Relaxed structures: RbNaCuP

One point defect at a time was put into RbNaCuP: Cu-on-Na antisite; P vacancy. The perfect cell has 32 atoms. Its lattice was held, and the atoms relaxed.

RbNaCuP (P21/m), relaxed in r2SCAN:
{"group": "P2_1/m", "cell": {"a": 6.224, "b": 5.264, "c": 6.449, "beta": 100.64}, "sites": [["Cu", "2a", 0, 0, 0], ["Na", "2e", 0.4397, 0.25, 0.1076], ["P", "2e", 0.2543, 0.75, 0.1852], ["Rb", "2e", 0.2081, 0.25, 0.5467]]}

A neutral Cu-on-Na antisite in RbNaCuP (P21/m), 32-atom cell, relaxed in r2SCAN:
32
Lattice="-4.9991 -5.2642 -6.3654 4.9991 -5.2642 6.3654 -7.8834 0 5.7443" pbc="T T T"
Na -4.885 -4.037 -3.714
P -7.22 -3.896 -1.913
Rb -3.254 -6.731 -1.45
Cu -6.422 -7.846 -0.276
Cu -6.433 -5.187 -0.286
Cu -0.141 -5.435 -0.03
Rb -9.607 -3.834 0.858
Rb -3.14 -9.3 1.083
Rb -3.384 -3.862 1.151
P -5.615 -6.489 1.304
P 0.779 -6.713 1.521
P 0.809 -1.436 1.526
Na -6.178 -8.997 2.411
Na -0.003 -4.01 2.512
Na -6.655 -3.767 2.604
Na -8.008 -6.602 2.965
Na -1.454 -6.589 3.376
Na -1.434 -1.327 3.414
P -8.949 -4.125 4.211
P -2.174 -3.922 4.464
Rb -4.648 -6.512 4.6
Rb 1.964 -6.659 4.728
Rb -4.623 -1.298 4.724
Cu -7.804 -8.068 5.642
Cu -7.926 -2.713 5.595
Cu -7.822 -0.149 5.632
Cu -1.549 -7.838 6.131
Cu -1.489 -5.22 6.123
Rb -4.62 -4.116 7.184
P -0.985 -6.52 7.863
Cu -2.518 -5.892 9.438
P -3.632 -4.106 10.385

A neutral Cu-on-Na antisite in RbNaCuP (P21/m), 32-atom cell, relaxed in PBEsol:
32
Lattice="-4.9304 -5.2491 -6.2447 4.9304 -5.2491 6.2447 -7.8237 0 5.6737" pbc="T T T"
Na -4.797 -4.018 -3.59
P -7.182 -3.888 -1.87
Rb -3.194 -6.707 -1.401
Cu -6.354 -7.834 -0.259
Cu -6.368 -5.179 -0.264
Cu -0.137 -5.404 -0.042
Rb -9.509 -3.793 0.864
Rb -3.139 -9.292 1.071
Rb -3.37 -3.85 1.135
P -5.517 -6.484 1.298
P 0.804 -6.684 1.484
P 0.865 -1.441 1.507
Na -6.127 -8.977 2.446
Na 0.013 -3.995 2.511
Na -6.573 -3.756 2.631
Na -7.963 -6.571 2.874
Na -1.482 -6.574 3.261
Na -1.431 -1.327 3.315
P -8.914 -4.091 4.159
P -2.218 -3.912 4.382
Rb -4.609 -6.493 4.537
Rb 1.931 -6.634 4.637
Rb -4.572 -1.288 4.667
Cu -7.851 -2.685 5.51
Cu -7.755 -8.041 5.566
Cu -7.755 -0.139 5.592
Cu -1.555 -7.819 6.032
Cu -1.508 -5.209 6.022
Rb -4.595 -4.111 7.074
P -1.001 -6.503 7.753
Cu -2.541 -5.917 9.324
P -3.669 -4.113 10.227

A neutral P vacancy in RbNaCuP (P21/m), 32-atom cell, spin-polarized, relaxed in r2SCAN:
31
Lattice="-4.9991 -5.2642 -6.3654 4.9991 -5.2642 6.3654 -7.8834 0 5.7443" pbc="T T T"
Na -4.902 -3.96 -3.663
P -7.255 -3.927 -1.982
Rb -3.256 -6.58 -1.403
Cu -12.795 -5.241 -0.547
Cu -6.469 -5.255 -0.372
Cu -0.309 -7.76 0.139
Cu -0.309 -5.401 0.139
Rb -9.543 -4.053 0.831
Rb -3.275 -9.167 1.107
Rb -3.275 -3.993 1.107
P -5.739 -6.58 1.263
P 0.923 -1.316 1.643
Na -6.378 -9.23 2.345
Na -6.378 -3.931 2.345
Na 0.097 -3.936 2.702
Na -1.507 -6.58 3.102
Na -7.939 -6.58 3.161
Na -1.492 -1.316 3.282
P -8.605 -9.208 4.23
P -8.605 -3.953 4.23
P -2.256 -3.97 4.384
Rb -4.662 -1.316 4.556
Rb -4.727 -6.58 4.666
Rb 1.874 -6.58 5.076
Cu -7.796 -2.655 5.818
Cu -1.419 -7.88 5.972
Cu -1.419 -5.281 5.972
Cu -1.47 -2.641 5.993
Rb -4.544 -3.844 7.197
P -0.618 -6.58 7.606
Na -2.959 -6.58 9.411

A neutral P vacancy in RbNaCuP (P21/m), 32-atom cell, spin-polarized, relaxed in PBEsol:
31
Lattice="-4.9304 -5.2491 -6.2447 4.9304 -5.2491 6.2447 -7.8237 0 5.6737" pbc="T T T"
Na -4.852 -3.998 -3.491
P -7.256 -3.916 -1.922
Rb -3.19 -6.561 -1.35
Cu -12.674 -5.224 -0.484
Cu -6.409 -5.242 -0.35
Cu -0.231 -7.753 0.137
Cu -0.231 -5.37 0.137
Rb -9.495 -3.997 0.842
Rb -3.236 -9.161 1.079
Rb -3.236 -3.961 1.079
P -5.619 -6.561 1.25
P 0.947 -1.312 1.632
Na -6.303 -9.195 2.357
Na -6.303 -3.928 2.357
Na 0.078 -3.875 2.754
Na -1.502 -6.561 2.993
Na -7.893 -6.561 3.074
Na -1.535 -1.312 3.184
P -8.585 -9.185 4.183
P -8.585 -3.938 4.183
P -2.325 -3.957 4.323
Rb -4.663 -6.561 4.549
Rb -4.618 -1.312 4.526
Rb 1.821 -6.561 4.916
Cu -7.744 -2.649 5.76
Cu -1.436 -7.858 5.875
Cu -1.436 -5.265 5.875
Cu -1.479 -2.632 5.894
Rb -4.565 -3.877 7.087
P -0.586 -6.561 7.474
Na -2.899 -6.561 9.289
